Relaxed structures: Ge8SSe5Te2

In Ge8SSe5Te2, one Te atom in 4 (site 2 of 2) was replaced by P or Bi. All runs used one cell of 32 atoms, in which the atoms and the lattice relaxed.

Ge8SSe5Te2 (Pm), relaxed in BEEF-vdW (VASP):
{"group": "Pm", "cell": {"a": 9.432, "b": 3.953, "c": 12.61, "beta": 111.77}, "sites": [["Ge", "1a", 0.0195, 0, 0.1282], ["Ge", "1a", 0.108, 0, 0.6351], ["Ge", "1a", 0.5078, 0, 0.1387], ["Ge", "1a", 0.6322, 0, 0.6377], ["Ge", "1b", 0.0081, 0.5, 0.8661], ["Ge", "1b", 0.3693, 0.5, 0.3659], ["Ge", "1b", 0.5068, 0.5, 0.8738], ["Ge", "1b", 0.8669, 0.5, 0.3755], ["S", "1a", 0.1594, 0, 0.8393], ["Se", "1a", 0.1765, 0, 0.3448], ["Se", "1a", 0.6745, 0, 0.3555], ["Se", "1a", 0.6794, 0, 0.8532], ["Se", "1b", 0.331, 0.5, 0.1499], ["Se", "1b", 0.822, 0.5, 0.6526], ["Te", "1b", 0.3178, 0.5, 0.6414], ["Te", "1b", 0.8209, 0.5, 0.1423]]}

Ge8SSe5Te2 (Pm), relaxed in LDA (CP2K):
{"group": "Pm", "cell": {"a": 8.616, "b": 3.877, "c": 11.608, "beta": 111.5}, "sites": [["Ge", "1a", 0.0273, 0, 0.1185], ["Ge", "1a", 0.0934, 0, 0.6315], ["Ge", "1a", 0.507, 0, 0.1218], ["Ge", "1a", 0.6188, 0, 0.6246], ["Ge", "1b", 0.0075, 0.5, 0.8802], ["Ge", "1b", 0.3828, 0.5, 0.3722], ["Ge", "1b", 0.5081, 0.5, 0.8858], ["Ge", "1b", 0.8755, 0.5, 0.3928], ["S", "1a", 0.1688, 0, 0.8505], ["Se", "1a", 0.1778, 0, 0.3495], ["Se", "1a", 0.6654, 0, 0.3572], ["Se", "1a", 0.6875, 0, 0.8562], ["Se", "1b", 0.3197, 0.5, 0.1366], ["Se", "1b", 0.8242, 0.5, 0.6451], ["Te", "1b", 0.3165, 0.5, 0.6358], ["Te", "1b", 0.8195, 0.5, 0.1416]]}

P substituting for Te (site 2 of 2) in Ge8SSe5Te2 (Pm), 1 in 4, relaxed in r2SCAN+rVV10 (our DFT code):
32
Lattice="0 -7.6357 0 9.0625 0 0.0144 -4.5139 -3.8178 11.0024" pbc="T T T"
Ge -0.347 -7.645 1.344
Ge -0.347 -3.809 1.344
Ge 4.026 -7.626 1.393
Ge 4.026 -3.827 1.393
Se 2.336 -5.727 1.646
Te 6.835 -5.727 1.627
Se 2.342 -1.909 1.585
Te 6.816 -1.909 1.622
Se 0.091 -7.639 3.84
Se 0.091 -3.814 3.84
Se 4.503 -7.639 3.929
Se 4.503 -3.814 3.929
Ge 1.787 -1.909 4.099
Ge 1.745 -5.727 4.192
Ge 6.164 -5.727 4.34
Ge 6.185 -1.909 4.337
Ge 2.771 -7.623 6.909
Ge -1.724 -7.452 6.925
Ge -1.724 -4.001 6.925
Ge 2.771 -3.831 6.909
Te -0.007 -9.545 7.03
Se 4.459 -9.545 7.131
P -0.077 -5.727 7.11
Se 4.484 -5.727 7.16
S -2.357 -7.632 9.263
S -2.357 -3.822 9.263
Se 2.215 -7.596 9.385
Se 2.215 -3.857 9.385
Ge 0.413 -5.727 9.48
Ge -3.896 -9.545 9.568
Ge -3.887 -5.727 9.623
Ge 0.594 -9.545 9.716

P substituting for Te (site 2 of 2) in Ge8SSe5Te2 (Pm), 1 in 4, relaxed in rVV10 (our DFT code):
32
Lattice="0 -7.8988 0 9.0404 0 0.0069 -4.5124 -3.9494 11.2947" pbc="T T T"
Ge -0.392 -7.907 1.388
Ge 3.935 -7.882 1.435
Ge 3.935 -3.966 1.435
Ge -0.392 -3.942 1.388
Te 6.721 -5.924 1.617
Se 2.222 -1.975 1.585
Te 6.705 -1.975 1.613
Se 2.215 -5.924 1.684
Se -0.041 -7.905 3.966
Se 4.405 -7.906 4.039
Se -0.041 -3.943 3.966
Se 4.405 -3.942 4.039
Ge 1.701 -1.975 4.18
Ge 1.637 -5.924 4.334
Ge 6.103 -5.924 4.402
Ge 6.139 -1.975 4.405
Ge 2.834 -7.892 7.115
Ge 2.834 -3.956 7.115
Te 0.064 -9.874 7.158
Ge -1.691 -7.703 7.154
P -0.003 -5.924 7.246
Ge -1.691 -4.145 7.154
Se 4.564 -9.874 7.294
Se 4.584 -5.924 7.322
S -2.236 -7.891 9.572
S -2.236 -3.957 9.572
Se 2.309 -7.864 9.655
Ge 0.457 -5.924 9.68
Se 2.309 -3.985 9.655
Ge -3.814 -9.874 9.826
Ge 0.638 -9.874 9.932
Ge -3.812 -5.924 9.889

P substituting for Te (site 2 of 2) in Ge8SSe5Te2 (Pm), 1 in 4, relaxed in BEEF-vdW (VASP):
32
Lattice="0 -7.8159 0 9.3508 0 -0.0175 -4.6971 -3.908 11.5638" pbc="T T T"
Ge -0.43 -7.826 1.467
Ge 4.065 -7.807 1.544
Ge -0.43 -3.897 1.467
Ge 4.065 -3.917 1.544
Te 6.992 -5.862 1.65
Se 2.349 -1.954 1.707
Te 6.975 -1.954 1.652
Se 2.344 -5.862 1.77
Se 0.006 -7.819 4.017
Se 0.006 -3.905 4.017
Se 4.619 -7.818 4.099
Se 4.619 -3.906 4.099
Ge 1.703 -5.862 4.333
Ge 1.736 -1.954 4.252
Ge 6.333 -5.862 4.397
Ge 6.35 -1.954 4.401
Ge 2.924 -7.81 7.297
Ge 2.924 -3.914 7.297
Te -0.011 -9.77 7.368
Ge -1.765 -7.625 7.375
Ge -1.765 -4.099 7.375
Se 4.65 -9.77 7.498
P -0.099 -5.862 7.492
Se 4.67 -5.862 7.52
S -2.411 -7.81 9.737
S -2.411 -3.914 9.737
Se 2.305 -7.777 9.808
Se 2.305 -3.947 9.808
Ge 0.451 -5.862 9.888
Ge -3.982 -9.77 10.011
Ge 0.654 -9.77 10.098
Ge -3.978 -5.862 10.052

Bi substituting for Te (site 2 of 2) in Ge8SSe5Te2 (Pm), 1 in 4, relaxed in r2SCAN+rVV10 (our DFT code):
32
Lattice="0 -7.7526 0 9.0154 0 0.0457 -4.4546 -3.8763 11.1507" pbc="T T T"
Ge -0.355 -7.76 1.35
Ge -0.355 -3.868 1.35
Ge 4.019 -7.753 1.463
Ge 4.019 -3.876 1.463
Se 2.333 -5.814 1.61
Te 6.777 -5.814 1.633
Se 2.338 -1.938 1.613
Te 6.767 -1.938 1.655
Se 0.076 -7.757 3.842
Se 0.076 -3.872 3.842
Se 4.467 -7.753 4.001
Se 4.467 -3.876 4.001
Ge 1.73 -5.814 4.146
Ge 1.759 -1.938 4.113
Ge 6.138 -5.814 4.328
Ge 6.148 -1.938 4.364
Bi 0.091 -5.814 6.977
Te -0.053 -9.691 7.144
Ge 2.829 -7.759 7.111
Ge -1.88 -7.737 7.098
Ge -1.88 -3.892 7.098
Ge 2.829 -3.87 7.111
Se 4.545 -9.691 7.272
Se 4.508 -5.814 7.296
S -2.32 -7.746 9.442
S -2.32 -3.883 9.442
Se 2.322 -7.759 9.587
Se 2.322 -3.869 9.587
Ge -3.855 -9.691 9.74
Ge -3.848 -5.814 9.755
Ge 0.606 -5.814 9.761
Ge 0.642 -9.691 9.855

Bi substituting for Te (site 2 of 2) in Ge8SSe5Te2 (Pm), 1 in 4, relaxed in rVV10 (our DFT code):
32
Lattice="0 -8.0325 0 8.9248 0 0.0525 -4.4034 -4.0163 11.5443" pbc="T T T"
Ge -0.41 -8.04 1.436
Ge -0.41 -4.008 1.436
Ge 3.89 -8.03 1.58
Se 2.163 -6.024 1.579
Ge 3.89 -4.018 1.58
Se 2.17 -2.008 1.627
Te 6.567 -2.008 1.646
Te 6.58 -6.024 1.655
Se -0.091 -8.035 4.006
Se -0.091 -4.014 4.006
Se 4.286 -8.028 4.195
Ge 1.616 -6.024 4.215
Se 4.286 -4.021 4.195
Ge 1.638 -2.008 4.214
Ge 6.019 -6.024 4.438
Ge 6.022 -2.008 4.44
Bi 0.223 -6.024 7.132
Te 0.092 -10.041 7.33
Ge -1.789 -8.026 7.426
Ge 2.885 -8.029 7.43
Ge -1.789 -4.023 7.426
Ge 2.885 -4.02 7.43
Se 4.665 -10.041 7.502
Se 4.614 -6.024 7.553
S -2.117 -8.02 9.84
S -2.117 -4.029 9.84
Se 2.423 -8.045 9.973
Ge 0.663 -6.024 10.029
Se 2.423 -4.004 9.973
Ge -3.691 -10.041 10.075
Ge 0.692 -10.041 10.142
Ge -3.696 -6.024 10.094

Bi substituting for Te (site 2 of 2) in Ge8SSe5Te2 (Pm), 1 in 4, relaxed in BEEF-vdW (VASP):
32
Lattice="0 -7.9472 0 9.2615 0 0.0581 -4.5642 -3.9736 11.7864" pbc="T T T"
Ge -0.424 -7.955 1.504
Ge -0.424 -3.966 1.504
Ge 4.058 -7.946 1.665
Se 2.338 -5.96 1.735
Te 6.907 -5.96 1.719
Ge 4.058 -3.974 1.665
Te 6.896 -1.987 1.721
Se 2.34 -1.987 1.757
Se -0.012 -7.95 4.045
Se -0.012 -3.971 4.045
Se 4.549 -7.946 4.229
Se 4.549 -3.975 4.229
Ge 1.692 -5.96 4.291
Ge 1.71 -1.987 4.283
Ge 6.269 -5.96 4.459
Ge 6.275 -1.987 4.47
Bi 0.168 -5.96 7.308
Te 0.004 -9.934 7.562
Ge -1.851 -7.929 7.605
Ge 2.988 -7.945 7.639
Ge -1.851 -3.992 7.605
Ge 2.988 -3.976 7.639
Se 4.757 -9.934 7.723
Se 4.707 -5.96 7.777
S -2.298 -7.934 9.979
S -2.298 -3.987 9.979
Se 2.441 -7.958 10.146
Se 2.441 -3.963 10.146
Ge -3.869 -9.934 10.212
Ge 0.685 -5.96 10.174
Ge 0.718 -9.934 10.326
Ge -3.866 -5.96 10.252

Bi substituting for Te (site 2 of 2) in Ge8SSe5Te2 (Pm), 1 in 4, relaxed in LDA (CP2K):
32
Lattice="0 -7.7301 0 8.6071 0 0.0938 -4.1914 -3.865 10.7427" pbc="T T T"
Ge -0.302 -7.736 1.269
Ge 3.845 -7.74 1.316
Ge -0.302 -3.859 1.269
Ge 3.845 -3.855 1.316
Se 2.17 -5.798 1.429
Se 2.161 -1.933 1.456
Te 6.425 -5.798 1.625
Te 6.43 -1.933 1.675
Se 0.039 -7.722 3.76
Se 0.039 -3.873 3.76
Se 4.15 -7.725 3.906
Se 4.15 -3.871 3.906
Ge 1.698 -5.798 4.017
Ge 1.706 -1.933 4.006
Ge 5.805 -5.798 4.36
Ge 5.802 -1.933 4.445
Ge -1.777 -7.73 6.732
Ge -1.777 -3.865 6.732
Te 0.099 -9.663 6.841
Ge 2.737 -7.731 6.819
Bi 0.17 -5.798 6.785
Ge 2.737 -3.864 6.819
Se 4.423 -9.663 7.017
Se 4.412 -5.798 7.015
S -2.069 -7.727 9.107
S -2.069 -3.868 9.107
Se 2.351 -7.738 9.309
Se 2.351 -3.858 9.309
Ge -3.568 -9.663 9.494
Ge -3.574 -5.798 9.467
Ge 0.664 -9.663 9.574
Ge 0.67 -5.798 9.556
